Computed properties of GaBP2O8 (P-4)

This crystal was modelled from AlPO4 (I-4) by replacing Al by Ga, then making a 1 + 1 superlattice of Ga and B (001) planes.

Method
PBEsol: plane-wave DFT (VASP), gave the structure
G0W0@PBEsol: many-body GW (VASP), at the PBEsol geometry
SevenNet-0+D3(BJ): machine-learned potential, relaxed for itself

Computing times, on virtual CPUs of a shared server
Method | k-points | One run
PBEsol (VASP) | 6×6×4 | not given
HSE06@PBE (GPAW) | 3×3×2 | 2.9 min on 2 CPUs
G0W0@PBEsol (VASP) | 3×3×2 | not given
SevenNet-0+D3(BJ) | n/a | under 1 s on 1 CPU
One run is the wall time to compute the 12-atom cell from scratch, at fixed geometry with those k-points, plus any analysis of its bands, orbitals and charges, which differs between methods.

The G0W0@PBEsol gap is rough, as its k-mesh is coarse. The formation energy's elemental references include orthorhombic P.

Structure
The crystal is tetragonal (P-4). Its primitive cell in fractional coordinates:
a, b, c = 4.522, 4.522, 7.334 Å; α, β, γ = 90°, 90°, 90°
O 0.7659 0.3495 0.3404
O 0.2454 0.8664 0.8942
O 0.1336 0.2454 0.1058
O 0.6505 0.7659 0.6596
O 0.2341 0.6505 0.3404
O 0.7546 0.1336 0.8942
O 0.8664 0.7546 0.1058
O 0.3495 0.2341 0.6596
B 0 0 0
Ga 0.5 0.5 0.5
P 0 0.5 0.2205
P 0.5 0 0.7795

Properties
Property | PBEsol | G0W0@PBEsol | SevenNet-0+D3(BJ)
Band gap (eV) | 5.45 | 8.59 | n/a
Formation energy (eV/atom) | −2.283 | n/a | −2.235
Volume per atom (Å³) | 12.50 | n/a | 12.31
Mean static permittivity | 5.2 | n/a | n/a
Bulk modulus (GPa) | 39 | n/a | 42

In PBEsol the gap is direct in this ordered cell; the valence edge is mainly O p; the conduction edge is mainly O s and Ga s.

Stability
At 0 K, PBEsol finds no imaginary vibration at the zone centre.